Crystal record: Ta2Ni3Zn (P63/mmc)

The starting structure is a calculated one from the Alexandria database (agm005683353).

The geometry is from r2SCAN (our DFT code, 500 eV cutoff) under symmetry constraints. Single-point runs followed with the hybrid HSE06 (our DFT code). Values from PBEsol (our DFT code) and the machine-learned potential SevenNet-0 follow a separate relaxation.

Computing times, on virtual CPUs of a shared AMD EPYC server
Method | k-points | One run
r2SCAN (our DFT code) | 7×7×4 | 46 s on 1 CPU
r2SCAN (VASP) | 7×7×4 | not given
PBEsol (our DFT code) | 7×7×4 | 26 s on 1 CPU
r2SCAN (our DFT code, second run) | 7×7×4 | 35 s on 1 CPU
HSE06 (our DFT code) | 7×7×4 | 38 s on 8 CPUs
HSEsol (our DFT code) | 7×7×4 | 92 s on 8 CPUs
SevenNet-0 | n/a | under 1 s on 1 CPU
One run is the wall time to compute the 12-atom cell from scratch, at fixed geometry with those k-points, plus any analysis of its bands, orbitals and charges, which differs between methods.

The properties listed below are for a state with no moment on Ni. HSE06 tends to make a metal's bands too wide and its moments too large, so a GGA is often nearer to measurement. The density of states is a broadened average over interpolated bands, and can be 20% or more from the value at the Fermi level itself.

Property | r2SCAN | HSE06 | PBEsol | SevenNet-0
Formation energy (eV/atom) | −0.205 | n/a | −0.239 | −0.215
Volume per atom (Å³) | 13.04 | n/a | 12.89 | 13.45
Bulk modulus (GPa) | n/a | n/a | 224 | 182
Density of states within 0.4 eV of E_F (states/eV per atom) | 1.03 | 0.78 | 1.05 | n/a
Shear modulus (GPa) | n/a | n/a | 106 | 30
Debye temperature from elasticity (K) | n/a | n/a | 405 | 219
Highest phonon at Γ (cm⁻¹) | n/a | n/a | 388 | 349

It has no band gap in r2SCAN, and the states at the Fermi level are mainly Ta d and Ni d. It has none in HSE06 or HSEsol either.

At 0 K, PBEsol finds no imaginary vibration at the zone centre, though SevenNet-0 finds it unstable, with imaginary vibration at the zone centre (down to 41i cm⁻¹).

Hexagonal, P63/mmc (No. 194), with a = 4.848 Å, c = 7.688 Å
Ni 6h (0.3432, 0.1716, 1/4)
Zn 2a (0, 0, 0)
Ta 4f (1/3, 2/3, 0.055)